Relaxed structures: Pt3TeSSe4

Hydrostatic pressure was applied to Pt3TeSSe4. The atoms and the lattice relaxed at each pressure.

Pt3TeSSe4 (Cm), relaxed in LDA (SIESTA):
{"group": "Cm", "cell": {"a": 11.919, "b": 3.742, "c": 8.228, "beta": 95.33}, "sites": [["Pt", "2a", 0.1731, 0.5, 0.3316], ["Pt", "2a", 0.332, 0, 0.6738], ["Pt", "2a", 0.4955, 0.5, 0.9929], ["S", "2a", 0.4605, 0.5, 0.7043], ["Se", "2a", 0.0299, 0, 0.3006], ["Se", "2a", 0.1896, 0.5, 0.6398], ["Se", "2a", 0.315, 0, 0.3653], ["Se", "2a", 0.3528, 0, 0.9831], ["Te", "2a", 0.1518, 0.5, 0.0086]]}

Pt3TeSSe4 (Cm), at 1 GPa, relaxed in r2SCAN+D3(BJ) (VASP):
{"group": "Cm", "cell": {"a": 12.088, "b": 3.751, "c": 8.312, "beta": 96.52}, "sites": [["Pt", "2a", 0.1746, 0.5, 0.3308], ["Pt", "2a", 0.329, 0, 0.6742], ["Pt", "2a", 0.4966, 0.5, 0.9938], ["S", "2a", 0.4575, 0.5, 0.7053], ["Se", "2a", 0.0347, 0, 0.2966], ["Se", "2a", 0.1903, 0.5, 0.6371], ["Se", "2a", 0.3134, 0, 0.3708], ["Se", "2a", 0.3541, 0, 0.9811], ["Te", "2a", 0.1498, 0.5, 0.0104]]}

Pt3TeSSe4 (Cm), at 1 GPa, relaxed in rev-vdW-DF2 (VASP):
{"group": "Cm", "cell": {"a": 11.968, "b": 3.789, "c": 8.292, "beta": 94.62}, "sites": [["Pt", "2a", 0.1727, 0.5, 0.3318], ["Pt", "2a", 0.3314, 0, 0.6728], ["Pt", "2a", 0.4961, 0.5, 0.9942], ["S", "2a", 0.4616, 0.5, 0.7033], ["Se", "2a", 0.0303, 0, 0.3001], ["Se", "2a", 0.1908, 0.5, 0.6402], ["Se", "2a", 0.3138, 0, 0.3656], ["Se", "2a", 0.3525, 0, 0.9819], ["Te", "2a", 0.1508, 0.5, 0.0101]]}

Pt3TeSSe4 (Cm), at 1 GPa, relaxed in LDA (SIESTA):
{"group": "Cm", "cell": {"a": 11.786, "b": 3.739, "c": 8.167, "beta": 94.4}, "sites": [["Pt", "2a", 0.1723, 0.5, 0.3323], ["Pt", "2a", 0.333, 0, 0.673], ["Pt", "2a", 0.4953, 0.5, 0.993], ["S", "2a", 0.4627, 0.5, 0.7023], ["Se", "2a", 0.0277, 0, 0.3028], ["Se", "2a", 0.1892, 0.5, 0.6415], ["Se", "2a", 0.3155, 0, 0.363], ["Se", "2a", 0.352, 0, 0.9835], ["Te", "2a", 0.1523, 0.5, 0.0086]]}

Pt3TeSSe4 (Cm), at 2 GPa, relaxed in r2SCAN+D3(BJ) (VASP):
{"group": "Cm", "cell": {"a": 11.922, "b": 3.748, "c": 8.24, "beta": 95.37}, "sites": [["Pt", "2a", 0.1737, 0.5, 0.3313], ["Pt", "2a", 0.33, 0, 0.6734], ["Pt", "2a", 0.4966, 0.5, 0.9939], ["S", "2a", 0.46, 0.5, 0.7033], ["Se", "2a", 0.0323, 0, 0.2987], ["Se", "2a", 0.1898, 0.5, 0.6394], ["Se", "2a", 0.3139, 0, 0.368], ["Se", "2a", 0.353, 0, 0.9819], ["Te", "2a", 0.1509, 0.5, 0.01]]}

Pt3TeSSe4 (Cm), at 2 GPa, relaxed in rev-vdW-DF2 (VASP):
{"group": "Cm", "cell": {"a": 11.837, "b": 3.784, "c": 8.232, "beta": 93.73}, "sites": [["Pt", "2a", 0.1718, 0.5, 0.3324], ["Pt", "2a", 0.3323, 0, 0.6721], ["Pt", "2a", 0.496, 0.5, 0.9943], ["S", "2a", 0.4638, 0.5, 0.7015], ["Se", "2a", 0.0282, 0, 0.3021], ["Se", "2a", 0.1903, 0.5, 0.6418], ["Se", "2a", 0.3143, 0, 0.3635], ["Se", "2a", 0.3518, 0, 0.9824], ["Te", "2a", 0.1515, 0.5, 0.01]]}

Pt3TeSSe4 (Cm), at 2 GPa, relaxed in LDA (SIESTA):
{"group": "Cm", "cell": {"a": 11.681, "b": 3.735, "c": 8.118, "beta": 93.66}, "sites": [["Pt", "2a", 0.1716, 0.5, 0.3329], ["Pt", "2a", 0.3338, 0, 0.6722], ["Pt", "2a", 0.4952, 0.5, 0.9931], ["S", "2a", 0.4646, 0.5, 0.7007], ["Se", "2a", 0.026, 0, 0.3046], ["Se", "2a", 0.1888, 0.5, 0.6428], ["Se", "2a", 0.3159, 0, 0.3612], ["Se", "2a", 0.3514, 0, 0.9838], ["Te", "2a", 0.1526, 0.5, 0.0087]]}

Pt3TeSSe4 (Cm), at 3 GPa, relaxed in r2SCAN+D3(BJ) (VASP):
{"group": "Cm", "cell": {"a": 11.795, "b": 3.744, "c": 8.182, "beta": 94.46}, "sites": [["Pt", "2a", 0.1728, 0.5, 0.3319], ["Pt", "2a", 0.3308, 0, 0.6728], ["Pt", "2a", 0.4965, 0.5, 0.994], ["S", "2a", 0.4621, 0.5, 0.7017], ["Se", "2a", 0.0302, 0, 0.3006], ["Se", "2a", 0.1894, 0.5, 0.6412], ["Se", "2a", 0.3143, 0, 0.3658], ["Se", "2a", 0.3522, 0, 0.9824], ["Te", "2a", 0.1516, 0.5, 0.0097]]}

Pt3TeSSe4 (Cm), at 3 GPa, relaxed in rev-vdW-DF2 (VASP):
{"group": "Cm", "cell": {"a": 11.732, "b": 3.779, "c": 8.185, "beta": 93.04}, "sites": [["Pt", "2a", 0.1711, 0.5, 0.333], ["Pt", "2a", 0.333, 0, 0.6715], ["Pt", "2a", 0.496, 0.5, 0.9943], ["S", "2a", 0.4656, 0.5, 0.6998], ["Se", "2a", 0.0264, 0, 0.3037], ["Se", "2a", 0.1898, 0.5, 0.6431], ["Se", "2a", 0.3147, 0, 0.3619], ["Se", "2a", 0.3514, 0, 0.9827], ["Te", "2a", 0.1521, 0.5, 0.01]]}

Pt3TeSSe4 (Cm), at 3 GPa, relaxed in LDA (SIESTA):
{"group": "Cm", "cell": {"a": 11.595, "b": 3.731, "c": 8.077, "beta": 93.05}, "sites": [["Pt", "2a", 0.1709, 0.5, 0.3335], ["Pt", "2a", 0.3345, 0, 0.6716], ["Pt", "2a", 0.4952, 0.5, 0.9932], ["S", "2a", 0.4662, 0.5, 0.6993], ["Se", "2a", 0.0246, 0, 0.3061], ["Se", "2a", 0.1885, 0.5, 0.6439], ["Se", "2a", 0.3162, 0, 0.3598], ["Se", "2a", 0.351, 0, 0.9839], ["Te", "2a", 0.1529, 0.5, 0.0088]]}
